Tetragonal La4CoIr3Ge4 from first principles

La4CoIr3Ge4 was derived from LaCoGe (P4/nmm) by replacing 75% of the Co by Ir in an ordered pattern.

How was it computed?
The DFT code relaxed the cell in r2SCAN, with the DFT code's soft PAW datasets, plane waves to 500 eV, Gaussian smearing of 0.1 eV. A copy was also relaxed with the hybrid HSE06 and PBEsol.

Computing times, on virtual CPUs of a shared AMD EPYC server
Method | k-points | One run
r2SCAN | 6×6×6 | 2.8 min on 2 CPUs
PBEsol | 6×6×6 | 2 min on 2 CPUs
HSE06 | 6×6×6 | 2.3 min on 16 CPUs
PBEsol+DMFT (w2dynamics) | 6×6×6 | not given
One run is the wall time to compute the 12-atom cell from scratch, at fixed geometry with those k-points, plus any analysis of its bands, orbitals and charges, which differs between methods. DMFT's k-points and times are for primitive cells, which can have fewer atoms, and one run covers its bands and all the iterations of its loop.

r2SCAN tends to overstate a metal's moments. HSE06 tends to make a metal's bands too wide and its moments too large, so a GGA is often nearer to measurement. The spins were started parallel, and another order may lie lower.

What does the calculation predict?
Property | Method and value
Formation energy (eV/atom) | r2SCAN gives −0.810, HSE06 gives −0.898, PBEsol gives −0.765
Spin moment per atom (μB) | r2SCAN gives 0.08, HSE06 gives 0.11, PBEsol gives 0.05
Volume per atom (Å³) | r2SCAN gives 21.90, HSE06 gives 22.01, PBEsol gives 20.97
Bulk modulus (GPa) | PBEsol gives 75

It has no band gap in r2SCAN, and the states at the Fermi level are mainly La d and Ge p. It has none in HSE06 either. The machine-learned potential PET-OMat-S disagrees on the bulk modulus, giving 56 GPa. Dynamical mean-field theory (PBEsol+DMFT in w2dynamics; U = 7.3 eV and J = 0.88 eV on Co d; no 4f states) describes the paramagnet at 600 K. Such results depend on U and J. The paramagnet is a metal whose quasiparticles are damped, so its mass enhancement is rough. It has a mass enhancement of 1.7 and unscreened d moments of up to 0.7 μB.

What is known of its stability?
At 0 K, r2SCAN finds no imaginary vibration at the zone centre. Its r2SCAN energy of mixing from LaCoGe and LaIrGe in the P4/nmm structure is −5 meV/atom.

Where are the atoms?
The crystal is tetragonal (I-42m). Its primitive cell in extended XYZ format, in Å:
12
Lattice="-4.2521 4.2521 0 -4.2521 -4.2521 0 4.2521 0 7.2664" pbc="T T T"
Ir 0 0 0
Ir -4.252 0 0
Ir -2.126 -2.126 0
Co -2.126 2.126 0
Ge 2.126 0.084 5.904
Ge -2.126 -0.084 5.904
Ge -4.337 -2.126 1.363
Ge -4.168 2.126 1.363
La -6.378 0.022 2.248
La -2.126 -0.022 2.248
La -0.022 2.126 5.019
La 0.022 -2.126 5.019